Crystal record: InBP2 (R3m)

The starting structure is that of InP (F-43m), with half of the In replaced by B in one ordered arrangement.

VASP relaxed the cell in PBEsol, with PBE PAW potentials (B, P, In_d), a 520 eV cutoff, Gaussian smearing of 0.1 eV. A copy was also relaxed with the machine-learned potential PET-OMat-S.

Computing times, on virtual CPUs of a shared server
Method | k-points | One run
PBEsol (VASP) | 12×12×12 | 6.7 min on 1 CPU
PET-OMat-S | n/a | under 1 s on 1 CPU
One run is the wall time to compute the 4-atom cell from scratch, at fixed geometry with those k-points, plus any analysis of its bands, orbitals and charges, which differs between methods.

The density of states is a broadened average over interpolated bands, and can be 20% or more from the value at the Fermi level itself. The formation energy's elemental references include orthorhombic P.

data_InBP2
_symmetry_space_group_name_H-M 'R3m'
_symmetry_Int_Tables_number 160
_cell_length_a 3.629
_cell_length_b 3.629
_cell_length_c 18.797
_cell_angle_alpha 90
_cell_angle_beta 90
_cell_angle_gamma 120
loop_
_atom_site_label
_atom_site_fract_x
_atom_site_fract_y
_atom_site_fract_z
B1 0 0 0.5025
P1 0 0 0.1379
P2 0 0 0.6054
In1 0 0 0.0042

Formation energy (eV/atom): PBEsol gives 0.145, PET-OMat-S gives 0.138
Volume per atom (Å³): PBEsol gives 17.86, PET-OMat-S gives 18.28
Bulk modulus (GPa): PET-OMat-S gives 80
Density of states at E_F (states/eV per atom): PBEsol gives 0.09
Highest phonon at Γ (cm⁻¹): PET-OMat-S gives 701

It has no band gap in PBEsol.

At 0 K, local-orbital PBE in the program CP2K finds no imaginary vibration at the zone centre. In PBEsol it is unstable against its elements.